K4Zn3CdO6 (P1)

K4Zn3CdO6 was derived from K2Cd2O3 (P21/c) by replacing 75% of the Cd by Zn in an ordered pattern.

VASP relaxed the cell in PBEsol, with PBE PAW potentials (O, K_sv, Zn, Cd), a 520 eV cutoff, Gaussian smearing of 0.02 eV. That geometry also served for the hybrid HSE06 (VASP). A copy was also relaxed with the machine-learned potential MACE-MPA-0.

Computing times, on virtual CPUs of a shared server
Method | k-points | One run
PBEsol (VASP) | 5×4×4 | 3.3 min on 4 CPUs
HSE06 (VASP) | 3×2×3 | 7 min on 16 CPUs
MACE-MPA-0 | n/a | under 1 s on 1 CPU
One run is the wall time to compute the 14-atom cell from scratch, at fixed geometry with those k-points, plus any analysis of its bands, orbitals and charges, which differs between methods.

Property | Method and value
Band gap (eV) | PBEsol gives 1.15, HSE06 gives 2.73
Formation energy (eV/atom) | PBEsol gives −1.358, MACE-MPA-0 gives −1.419
Volume per atom (Å³) | PBEsol gives 15.62, MACE-MPA-0 gives 16.59
Bulk modulus (GPa) | MACE-MPA-0 gives 58
Harmonic-mean electron mass (m_e) | PBEsol gives 0.226
Harmonic-mean hole mass (m_e) | PBEsol gives 0.67

In PBEsol the gap is direct; the valence edge is mainly O p and Zn d; the conduction edge is mainly Zn s and O s.

At 0 K, MACE-MPA-0 finds no imaginary vibration at the zone centre.

The crystal is triclinic (P1). Its primitive cell in extended XYZ format, in Å:
14
Lattice="5.9998 -0.0312 0.1384 -0.0317 6.3151 -0.0428 -2.8639 -0.023 5.705" pbc="T T T"
O 4.5 3.195 2.944
O 1.789 2.301 1.574
O 2.877 5.433 1.229
O 1.643 4.054 4.136
O 5.94 0.057 0.216
O 0.12 0.647 4.596
K -1.688 4.022 5.271
K -0.081 5.389 2.439
K 4.532 2.277 0.517
K 3.306 0.802 3.386
Zn 1.321 5.558 5.393
Zn 2.778 3.898 2.47
Zn 1.754 0.664 0.466
Cd 0.388 2.351 3.274

K has 4 O at 2.60 to 2.80 Å; Zn has 4 O at 1.92 to 2.09 Å; Cd has 4 O at 2.13 to 2.28 Å.